Relaxed structures: CuPN2

In CuPN2, a fraction x of the N atoms was replaced by As. Every composition used one cell of 16 atoms with 8 of these sites, and the atoms and the lattice relaxed.

CuPN2 (Fdd2), relaxed in r2SCAN (VASP):
{"group": "Fdd2", "cell": {"a": 6.308, "b": 6.308, "c": 7.671}, "sites": [["Cu", "8a", 0, 0, 0.2498], ["N", "16b", 0.0428, 0.2928, 0.1251], ["P", "8a", 0, 0, 0.7501]]}

CuPN2 (started in Fdd2), relaxed in PBEsol (VASP) (doubtful: it relaxed to a cell whose proportions differ from the given one's by over 8%):
{"group": "I-42d", "cell": {"a": 4.419, "c": 7.755}, "sites": [["Cu", "4a", 0, 0, 0], ["N", "8d", 0.1716, 0.25, 0.625], ["P", "4b", 0, 0, 0.5]]}

Cu4P4As3N5 (P1), relaxed in PBEsol (VASP):
16
Lattice="3.1258 2.4377 -4.2007 2.5535 2.4018 3.8607 5.5832 -4.7434 -0.2996" pbc="T T T"
Cu 8.43 -1.679 -4.142
N 6.608 -1.109 -3.466
N 5.209 1.176 -3.328
Cu 3.247 0.82 -2.819
Cu 8.006 -0.038 -2.297
As 4.081 -1.058 -1.491
N 7.208 1.615 -1.435
As 1.523 1.062 -1.118
As 4.432 3.499 -1.129
P 8.35 2.435 -0.532
Cu 5.834 -1.046 -0.056
P 2.92 2.293 0.118
N 7.648 -1.124 0.416
N 3.529 1.147 1.087
P 8.311 0.131 1.293
P 2.878 -0.14 1.819

CuPAsN (C2), relaxed in r2SCAN (VASP):
{"group": "C2", "cell": {"a": 7.441, "b": 8.596, "c": 4.717, "beta": 129.32}, "sites": [["As", "4c", 0.2499, 0.875, 0.0081], ["Cu", "2a", 0, 0.049, 0], ["Cu", "2b", 0, 0.2014, 0.5], ["N", "4c", 0.1327, 0.6249, 0.3826], ["P", "2a", 0, 0.5247, 0], ["P", "2b", 0, 0.7252, 0.5]]}

CuPAsN (C2), relaxed in PBEsol (VASP):
{"group": "C2", "cell": {"a": 7.346, "b": 8.603, "c": 4.689, "beta": 129.64}, "sites": [["As", "4c", 0.2497, 0.3749, 0.9802], ["Cu", "2a", 0, 0.056, 0], ["Cu", "2b", 0, 0.1936, 0.5], ["N", "4c", 0.1423, 0.6251, 0.3922], ["P", "2a", 0, 0.5238, 0], ["P", "2b", 0, 0.7265, 0.5]]}

Cu4P4As7N (P1), relaxed in PBEsol (VASP):
16
Lattice="2.7711 2.7267 -5.1059 2.7557 2.5582 5.0035 5.4591 -5.217 0.0863" pbc="T T T"
P 5.396 0.294 -4.98
Cu 3.045 2.364 -4.908
N 4.573 1.368 -3.894
As 6.848 -1.305 -3.828
Cu 3.087 0.489 -2.875
P 5.357 2.477 -2.786
Cu 8.234 0.003 -2.491
As 1.417 1.155 -1.356
As 4.037 -1.085 -1.288
As 6.807 1.352 -1.278
As 4.177 3.907 -1.298
P 8.11 -2.559 0.047
Cu 5.363 0.216 0.088
As 6.661 -1.252 1.297
As 3.947 1.437 1.441
P 8.171 -0.037 2.569

CuPAs2 (I-42d), relaxed in r2SCAN (VASP):
{"group": "I-42d", "cell": {"a": 5.477, "c": 10.696}, "sites": [["As", "8d", 0.2467, 0.25, 0.125], ["Cu", "4a", 0, 0, 0], ["P", "4b", 0, 0, 0.5]]}

CuPAs2 (I-42d), relaxed in PBEsol (VASP) (doubtful: it relaxed to a cell whose proportions differ from the given one's by over 8%):
{"group": "I-42d", "cell": {"a": 5.461, "c": 10.694}, "sites": [["As", "8d", 0.2443, 0.25, 0.125], ["Cu", "4a", 0, 0, 0], ["P", "4b", 0, 0, 0.5]]}
